SrHfS3 (P3m1)

The starting structure is that of La2O3 (P-3m1), with O replaced by S and La replaced by equal parts of Sr and Hf in one ordered arrangement.

We optimised the atoms and lattice with plane-wave PBEsol in GPAW, keeping the symmetry. We then ran G0W0@PBE (ABINIT) on the result. For comparison we relaxed it with the machine-learned potential PET-MAD-S 1.6.

Computing times, on virtual CPUs of a shared server
Method | k-points | One run
PBEsol (GPAW) | 7×7×4 | 49 s on 2 CPUs
r2SCAN (VASP) | 7×7×4 | not given
HSE06 (VASP) | 4×4×2 | not given
G0W0@PBE (ABINIT) | 3×3×2 | not given
PET-MAD-S 1.6 | n/a | under 1 s on 1 CPU
One run is the wall time to compute the 5-atom cell from scratch, at fixed geometry with those k-points, plus any analysis of its bands, orbitals and charges, which differs between methods.

A machine-learned potential finds that this structure, once disturbed, distorts and gains at least 77 meV per atom. The G0W0@PBE gap is rough, as its k-mesh is coarse. The formation energy's elemental references include the S8 molecule.

Property | Method and value
Band gap (eV) | PBEsol gives 1.25, G0W0@PBE gives 2.35
Formation energy (eV/atom) | PBEsol gives −1.650, PET-MAD-S 1.6 gives −1.839
Volume per atom (Å³) | PBEsol gives 22.75, PET-MAD-S 1.6 gives 23.49
Bulk modulus (GPa) | PBEsol gives 70
Harmonic-mean electron mass (m_e) | PBEsol gives 0.777
Harmonic-mean hole mass (m_e) | PBEsol gives 0.63

In PBEsol the gap is indirect; the valence edge is mainly S p; the conduction edge is mainly Hf d.

A sample of this composition has been made, with a cell that fits Pnma (Reddy et al., 2026).

At 0 K, PBEsol finds no imaginary vibration at the zone centre, though PET-MAD-S 1.6 finds it unstable against strain.

Trigonal, P3m1 (No. 156), with a = 4.375 Å, c = 6.864 Å
S 1b (1/3, 2/3, 0.394), 1a (0, 0, 0.720), 1c (2/3, 1/3, 0.946)
Sr 1a (0, 0, 0.195)
Hf 1b (1/3, 2/3, 0.744)